Relaxed structures: VNbS4

One point defect at a time was put into VNbS4: S vacancy (next to 3 V); Nb vacancy. The perfect cell has 24 atoms. Its lattice was held, and the atoms relaxed.

VNbS4 (P-6m2), spin-polarized, relaxed in PBE+D3(BJ) (VASP):
{"group": "P-6m2", "cell": {"a": 3.228, "c": 11.316}, "sites": [["Nb", "1b", 0, 0, 0.5], ["S", "2h", "1/3", "2/3", 0.128], ["S", "2i", "2/3", "1/3", 0.3595], ["V", "1a", 0, 0, 0]]}

A neutral S vacancy (next to 3 V) in VNbS4 (P-6m2), 24-atom cell, spin-polarized, relaxed in PBE+D3(BJ) (VASP):
{"group": "P3m1", "cell": {"a": 6.456, "c": 11.316}, "sites": [["Nb", "1b", "1/3", "2/3", 0.4984], ["Nb", "3d", 0.3294, 0.1647, 0.4983], ["S", "1a", 0, 0, 0.9258], ["S", "1c", "2/3", "1/3", 0.3594], ["S", "1c", "2/3", "1/3", 0.6364], ["S", "3d", 0.0024, 0.5012, 0.1294], ["S", "3d", 0.1668, 0.3336, 0.3574], ["S", "3d", 0.1668, 0.3337, 0.6393], ["S", "3d", 0.5001, 0.0003, 0.8637], ["V", "1b", "1/3", "2/3", 0.9965], ["V", "3d", 0.3769, 0.1885, 0.997]]}

A neutral Nb vacancy in VNbS4 (P-6m2), 24-atom cell, spin-polarized, relaxed in PBE+D3(BJ) (VASP):
{"group": "P-6m2", "cell": {"a": 6.456, "c": 11.316}, "sites": [["Nb", "3k", 0.5049, 0.0098, 0.5], ["S", "2h", "1/3", "2/3", 0.3621], ["S", "2i", "2/3", "1/3", 0.1285], ["S", "6n", 0.1669, 0.3337, 0.1277], ["S", "6n", 0.3347, 0.1674, 0.3613], ["V", "1a", 0, 0, 0], ["V", "3j", 0.5002, 0.0003, 0]]}
